Relaxed structures: NiAgZn4

The outermost plane of Zn on both faces of a (100) film of NiAgZn4 was replaced by Li, Cu or Cd. The film has 18 atoms in its cell. They relaxed, at the in-plane lattice that an earlier step gave it.

A (100) film of NiAgZn4, about 13 Å thick ({001} on the underlying tetragonal axes), relaxed in PBEsol:
18
Lattice="2.8613 0 0 0 6.601 0 0 0 24.4881" pbc="T T F"
Zn 0 3.68 6.73
Zn 0 6.266 6.733
Ag 1.431 1.654 7.614
Ni 1.431 4.996 8.222
Zn 0 3.262 9.326
Zn 0 0.066 9.444
Zn 1.431 4.8 10.808
Zn 1.431 1.819 10.885
Ag 0 0.011 12.244
Ni 0 3.311 12.244
Zn 1.431 4.804 13.603
Zn 1.431 1.823 13.68
Zn 0 6.557 15.044
Zn 0 3.361 15.162
Ni 1.431 1.627 16.266
Ag 1.431 4.969 16.874
Zn 0 0.357 17.755
Zn 0 2.943 17.758

A (100) film of NiAgZn4, about 13 Å thick ({001} on the underlying tetragonal axes), relaxed in r2SCAN:
18
Lattice="2.8613 0 0 0 6.601 0 0 0 24.4881" pbc="T T F"
Zn 0 3.683 6.669
Zn 0 6.262 6.675
Ag 1.431 1.654 7.553
Ni 1.431 4.995 8.168
Zn 0 3.267 9.284
Zn 0 0.056 9.416
Zn 1.431 4.788 10.792
Zn 1.431 1.829 10.863
Ag 0 0.011 12.244
Ni 0 3.311 12.244
Zn 1.431 4.794 13.625
Zn 1.431 1.835 13.696
Zn 0 6.567 15.073
Zn 0 3.355 15.204
Ni 1.431 1.628 16.32
Ag 1.431 4.969 16.936
Zn 0 0.361 17.813
Zn 0 2.94 17.819

A (100) film of NiAgZn4, about 13 Å thick ({001} on the underlying tetragonal axes), with Li for the outermost Zn, relaxed in PBEsol:
18
Lattice="2.8613 0 0 0 6.601 0 0 0 24.0286" pbc="T T F"
Li 0 6.376 6.211
Li 0 3.489 6.323
Ag 1.431 1.508 7.624
Ni 1.431 5.095 7.912
Zn 0 3.387 8.91
Zn 0 6.556 9.258
Zn 1.431 1.871 10.579
Zn 1.431 4.754 10.606
Ag 0 0.011 12.014
Ni 0 3.311 12.014
Zn 1.431 1.869 13.423
Zn 1.431 4.752 13.45
Zn 0 0.067 14.771
Zn 0 3.236 15.118
Ni 1.431 1.528 16.116
Ag 1.431 5.115 16.404
Li 0 3.134 17.705
Li 0 0.247 17.818

A (100) film of NiAgZn4, about 13 Å thick ({001} on the underlying tetragonal axes), with Li for the outermost Zn, relaxed in r2SCAN:
18
Lattice="2.8613 0 0 0 6.601 0 0 0 24.0286" pbc="T T F"
Li 0 6.385 6.121
Li 0 3.494 6.25
Ag 1.431 1.5 7.568
Ni 1.431 5.115 7.837
Zn 0 3.414 8.85
Zn 0 6.542 9.235
Zn 1.431 1.889 10.547
Zn 1.431 4.74 10.594
Ag 0 0.011 12.014
Ni 0 3.311 12.014
Zn 1.431 1.883 13.435
Zn 1.431 4.734 13.481
Zn 0 0.08 14.794
Zn 0 3.209 15.179
Ni 1.431 1.508 16.191
Ag 1.431 5.123 16.461
Li 0 3.129 17.779
Li 0 0.238 17.908

A (100) film of NiAgZn4, about 13 Å thick ({001} on the underlying tetragonal axes), with Cu for the outermost Zn, relaxed in PBEsol:
18
Lattice="2.8613 0 0 0 6.601 0 0 0 24.0286" pbc="T T F"
Cu 0 6.201 6.541
Cu 0 3.752 6.553
Ag 1.431 1.651 7.279
Ni 1.431 5.009 8.076
Zn 0 3.214 9.01
Zn 0 0.126 9.142
Zn 1.431 4.782 10.569
Zn 1.431 1.824 10.658
Ag 0 0.011 12.014
Ni 0 3.311 12.014
Zn 1.431 4.799 13.371
Zn 1.431 1.841 13.46
Zn 0 6.497 14.886
Zn 0 3.409 15.018
Ni 1.431 1.614 15.952
Ag 1.431 4.972 16.749
Cu 0 0.422 17.488
Cu 0 2.87 17.475

A (100) film of NiAgZn4, about 13 Å thick ({001} on the underlying tetragonal axes), with Cu for the outermost Zn, relaxed in r2SCAN:
18
Lattice="2.8613 0 0 0 6.601 0 0 0 24.0286" pbc="T T F"
Cu 0 3.752 6.492
Cu 0 6.189 6.465
Ag 1.431 1.64 7.211
Ni 1.431 5.015 8.025
Zn 0 3.217 8.962
Zn 0 0.118 9.122
Zn 1.431 4.767 10.546
Zn 1.431 1.836 10.637
Ag 0 0.011 12.014
Ni 0 3.311 12.014
Zn 1.431 4.787 13.391
Zn 1.431 1.856 13.482
Zn 0 6.505 14.906
Zn 0 3.406 15.067
Ni 1.431 1.607 16.004
Ag 1.431 4.983 16.818
Cu 0 2.871 17.536
Cu 0 0.434 17.563

A (100) film of NiAgZn4, about 13 Å thick ({001} on the underlying tetragonal axes), with Cd for the outermost Zn, relaxed in PBEsol:
18
Lattice="2.8613 0 0 0 6.601 0 0 0 24.0286" pbc="T T F"
Cd 0 6.382 5.985
Cd 0 3.479 6.127
Ag 1.431 1.541 7.678
Ni 1.431 5.061 7.851
Zn 0 3.417 9.01
Zn 0 6.503 9.254
Zn 1.431 1.855 10.576
Zn 1.431 4.774 10.64
Ag 0 0.011 12.014
Ni 0 3.311 12.014
Zn 1.431 1.849 13.389
Zn 1.431 4.767 13.452
Zn 0 0.12 14.775
Zn 0 3.206 15.019
Ni 1.431 1.562 16.177
Ag 1.431 5.082 16.35
Cd 0 3.144 17.902
Cd 0 0.241 18.043

A (100) film of NiAgZn4, about 13 Å thick ({001} on the underlying tetragonal axes), with Cd for the outermost Zn, relaxed in r2SCAN:
18
Lattice="2.8613 0 0 0 6.601 0 0 0 24.0286" pbc="T T F"
Cd 0 6.433 5.862
Cd 0 3.471 6.022
Ag 1.431 1.543 7.659
Ni 1.431 5.087 7.727
Zn 0 3.478 8.944
Zn 0 6.459 9.216
Zn 1.431 1.876 10.534
Zn 1.431 4.762 10.651
Ag 0 0.011 12.014
Ni 0 3.311 12.014
Zn 1.431 1.861 13.377
Zn 1.431 4.747 13.494
Zn 0 0.164 14.813
Zn 0 3.145 15.085
Ni 1.431 1.536 16.302
Ag 1.431 5.08 16.37
Cd 0 3.152 18.007
Cd 0 0.19 18.167
